Cubic Mg4Nb4Fe3RuNi4 from first principles

This crystal was modelled from MgNbRuNi (F-43m) by replacing 75% of the Ru by Fe in an ordered pattern.

VASP relaxed the cell in r2SCAN, with PBE PAW potentials (Mg, Fe, Ni, Nb_sv, Ru_pv), a 450 eV cutoff, Gaussian smearing of 0.1 eV. A copy was also relaxed with PBEsol (VASP), the machine-learned potential PET-OMat-S and BEEF-vdW (VASP).

Computing times, on virtual CPUs of a shared Intel Xeon server
Method | k-points | One run
r2SCAN (VASP) | 5×5×5 | not given
r2SCAN (GPAW) | 5×5×5 | 20 min on 8 CPUs
PBEsol (VASP) | 5×5×5 | not given
BEEF-vdW (VASP) | 5×5×5 | not given
PET-OMat-S | n/a | under 1 s on 1 CPU
One run is the wall time to compute the 16-atom cell from scratch, at fixed geometry with those k-points, plus any analysis of its bands, orbitals and charges, which differs between methods.

The properties listed below are for a state with no moment on Fe or Ni. BEEF-vdW is a GGA with nonlocal correlation for dispersion forces, fitted with surface chemistry in mind. The density of states is a broadened average over interpolated bands, and can be 20% or more from the value at the Fermi level itself.

data_Mg4Nb4Fe3RuNi4
_symmetry_space_group_name_H-M 'P-43m'
_symmetry_Int_Tables_number 215
_cell_length_a 6.054
_cell_length_b 6.054
_cell_length_c 6.054
_cell_angle_alpha 90
_cell_angle_beta 90
_cell_angle_gamma 90
loop_
_atom_site_label
_atom_site_fract_x
_atom_site_fract_y
_atom_site_fract_z
Mg1 0.2487 0.2487 0.2487
Ni1 0 0.5 0.5
Ni2 0 0 0
Nb1 0.246 0.246 0.754
Fe1 0 0 0.5
Ru1 0.5 0.5 0.5

Formation energy (eV/atom): r2SCAN gives 0.032, PBEsol gives −0.046, PET-OMat-S gives −0.044, BEEF-vdW gives −0.051
Volume per atom (Å³): r2SCAN gives 13.87, PBEsol gives 13.68, PET-OMat-S gives 14.28, BEEF-vdW gives 14.30
Bulk modulus (GPa): PET-OMat-S gives 141
Density of states within 0.4 eV of E_F (states/eV per atom): r2SCAN gives 0.76, PBEsol gives 0.82, BEEF-vdW gives 0.86

It has no band gap in r2SCAN, and the states at the Fermi level are mainly Ni d and Fe d.

At 0 K, PET-OMat-S finds no imaginary vibration at the zone centre. In r2SCAN it is unstable against its elements.